Relaxed structures: MgF2

Hydrostatic pressure was applied to MgF2. The atoms and the lattice relaxed at each pressure.

MgF2 (P42/mnm), relaxed in PBEsol+D3(BJ) (GPAW):
{"group": "P4_2/mnm", "cell": {"a": 4.613, "c": 3.048}, "sites": [["F", "4f", 0.197, 0.803, 0.5], ["Mg", "2a", 0, 0, 0]]}

MgF2 (P42/mnm), at 2.5 GPa, relaxed in r2SCAN (VASP):
{"group": "P4_2/mnm", "cell": {"a": 4.569, "c": 3.017}, "sites": [["F", "4f", 0.1975, 0.8025, 0.5], ["Mg", "2a", 0, 0, 0]]}

MgF2 (P42/mnm), at 2.5 GPa, relaxed in PBEsol+D3(BJ) (GPAW):
{"group": "P4_2/mnm", "cell": {"a": 4.575, "c": 3.029}, "sites": [["F", "4f", 0.1973, 0.8027, 0.5], ["Mg", "2a", 0, 0, 0]]}

MgF2 (P42/mnm), at 5 GPa, relaxed in r2SCAN (VASP):
{"group": "P4_2/mnm", "cell": {"a": 4.537, "c": 3.0}, "sites": [["F", "4f", 0.1978, 0.8022, 0.5], ["Mg", "2a", 0, 0, 0]]}

MgF2 (P42/mnm), at 5 GPa, relaxed in PBEsol+D3(BJ) (GPAW):
{"group": "P4_2/mnm", "cell": {"a": 4.54, "c": 3.011}, "sites": [["F", "4f", 0.1976, 0.8024, 0.5], ["Mg", "2a", 0, 0, 0]]}

MgF2 (P42/mnm), at 10 GPa, relaxed in r2SCAN (VASP):
{"group": "P4_2/mnm", "cell": {"a": 4.48, "c": 2.969}, "sites": [["F", "4f", 0.1982, 0.8018, 0.5], ["Mg", "2a", 0, 0, 0]]}

MgF2 (P42/mnm), at 10 GPa, relaxed in PBEsol+D3(BJ) (GPAW):
{"group": "P4_2/mnm", "cell": {"a": 4.481, "c": 2.98}, "sites": [["F", "4f", 0.198, 0.802, 0.5], ["Mg", "2a", 0, 0, 0]]}
